Monoclinic PbMgZn2Se2Te2 from first principles

This crystal was modelled from PbCd3Se2Te2 (Cm; itself made from CdSe by substitution) by replacing 66.7% of the Cd by Zn in an ordered pattern, then replacing Cd by Mg.

PBEsol: plane-wave DFT (our DFT code), gave the structure
HSE06: hybrid DFT (our DFT code), relaxed for itself
PET-OMat-S: machine-learned potential, relaxed for itself
r2SCAN: meta-GGA DFT (our DFT code), relaxed for itself

Computing times, on virtual CPUs of a shared AMD EPYC server
Method | k-points | One run
PBEsol (our DFT code) | 7×5×7 | 2.1 min on 1 CPU
r2SCAN (our DFT code) | 7×5×7 | 1.8 min on 1 CPU
v2-sregTM (VASP) | 7×5×7 | not given
B1WC (VASP) | 4×3×4 | not given
HSE06 (our DFT code) | 4×3×4 | 68 s on 2 CPUs
HSE06 (VASP) | 4×3×4 | not given
PET-OMat-S | n/a | under 1 s on 1 CPU
One run is the wall time to compute the 8-atom cell from scratch, at fixed geometry with those k-points, plus any analysis of its bands, orbitals and charges, which differs between methods. Semilocal runs correct the energies, forces and stresses of HSE06 (our DFT code) for a coarse k-mesh, and a single run's time leaves them out.

Spin-orbit coupling is left out of the properties listed below, though the crystal holds Pb and Te. The HSE06 k-mesh is coarse, which can put its gap about 0.05 eV off.

The crystal is monoclinic (Cm). Its primitive cell in fractional coordinates:
a, b, c = 4.211, 6.744, 9.55 Å; α, β, γ = 125.74°, 102.74°, 90°
Se 0.9531 0.2604 0.9062
Se 0.2231 0.9132 0.4463
Mg 0.7989 0.1946 0.5978
Zn 0.2255 0.5655 0.451
Zn 0.4788 0.1253 0.9576
Te 0.6486 0.2741 0.2971
Te 0.383 0.6311 0.766
Pb 0.0407 0.7874 0.0813

Mg has 3 Se at 2.61 to 2.63 and 3 Te at 3.15 to 3.17 Å.

At 0 K, PBEsol finds no imaginary vibration at the zone centre.

Property | PBEsol | HSE06 | PET-OMat-S | r2SCAN
Band gap (eV) | 1.04 | 1.81 | n/a | 1.50
Formation energy (eV/atom) | −0.559 | −0.719 | −0.601 | −0.720
Volume per atom (Å³) | 26.49 | 27.59 | 28.11 | 27.49
Mean static permittivity | 23.8 | n/a | n/a | 20.2
Bulk modulus (GPa) | 47 | n/a | 32 | 30
Harmonic-mean hole mass (m_e) | 0.64 | 0.88 | n/a | 1.04

In PBEsol the gap is indirect; the valence edge is mainly Te p and Se p.